Computed properties of Nb5P6 (P63/mcm)

Nb5P6 was built from Nb5N6 (P63/mcm) by replacing N by P.

How was it computed?
We optimised the atoms and lattice with plane-wave LDA in VASP, keeping the symmetry. For comparison we relaxed it with the machine-learned potential SevenNet-l3i5.

Computing times, on virtual CPUs of a shared server
Method | k-points | One run
LDA (VASP) | 6×6×3 | 3.1 min on 4 CPUs
SevenNet-l3i5 | n/a | 1.2 s on 1 CPU
One run is the wall time to compute the 22-atom cell from scratch, at fixed geometry with those k-points, plus any analysis of its bands, orbitals and charges, which differs between methods.

The density of states is a broadened average over interpolated bands, and can be 20% or more from the value at the Fermi level itself. The formation energy's elemental references include orthorhombic P.

Where are the atoms?
Hexagonal, P63/mcm (No. 193), with a = 5.985 Å, c = 11.494 Å
P 12k (0, 0.6891, 0.1189)
Nb 4d (1/3, 2/3, 0), 6g (0, 0.3424, 1/4)

What does the calculation predict?
Property | LDA | SevenNet-l3i5
Formation energy (eV/atom) | −0.754 | −0.732
Volume per atom (Å³) | 16.21 | 16.62
Bulk modulus (GPa) | n/a | 107
Density of states within 0.4 eV of E_F (states/eV per atom) | 0.44 | n/a

It has no band gap in LDA, and the states at the Fermi level are mainly Nb d.

What is known of its stability?
At 0 K, SevenNet-l3i5 finds it unstable, with imaginary vibration at the zone centre (down to 44i cm⁻¹).